Relaxed structures: InAlS3

Shear strain was applied to InAlS3 between [11-20] and [0001]. The strain is the decrease of the right angle between them, in hundredths of a radian. Indices refer to the conventional cell of the ordered crystal (R3c). Only the atoms relaxed in the strained cells.

InAlS3 (R3c), +1.5% shear strain between [11-20] and [0001], relaxed in PBE (Quantum ESPRESSO):
10
Lattice="3.1418 -5.6505 -1.8385 -0.0426 -5.6743 3.6771 -3.227 -5.6982 -1.8385" pbc="T T T"
S 1.201 -9.974 -2.017
S -0.852 -7.157 -1.933
S -2.468 -10.009 -0.089
Al -0.115 -14.448 0.001
In -0.077 -10.907 0.001
Al -0.051 -5.936 -0.001
In -0.013 -2.396 -0.001
S 2.018 -7.132 0.276
S -1.326 -7.168 1.646
S 1.044 -9.987 2.115

InAlS3 (R3c), +3% shear strain between [11-20] and [0001], relaxed in PBE (Quantum ESPRESSO):
10
Lattice="3.0993 -5.6266 -1.8385 -0.0852 -5.6743 3.6771 -3.2696 -5.7221 -1.8385" pbc="T T T"
S 1.127 -9.958 -2.009
S -0.91 -7.162 -1.936
S -2.546 -10.028 -0.086
Al -0.231 -14.45 0.003
In -0.153 -10.906 0.003
Al -0.102 -5.938 -0.003
In -0.025 -2.395 -0.002
S 1.967 -7.112 0.276
S -1.377 -7.183 1.639
S 0.972 -9.983 2.116

InAlS3 (R3c), +4.5% shear strain between [11-20] and [0001], relaxed in PBE (Quantum ESPRESSO):
10
Lattice="3.0567 -5.6027 -1.8385 -0.1277 -5.6743 3.6771 -3.3122 -5.746 -1.8385" pbc="T T T"
S 1.054 -9.941 -2.002
S -0.968 -7.166 -1.939
S -2.623 -10.047 -0.084
Al -0.348 -14.453 0.004
In -0.23 -10.904 0.004
Al -0.153 -5.942 -0.004
In -0.038 -2.393 -0.003
S 1.917 -7.092 0.276
S -1.427 -7.197 1.632
S 0.901 -9.98 2.116
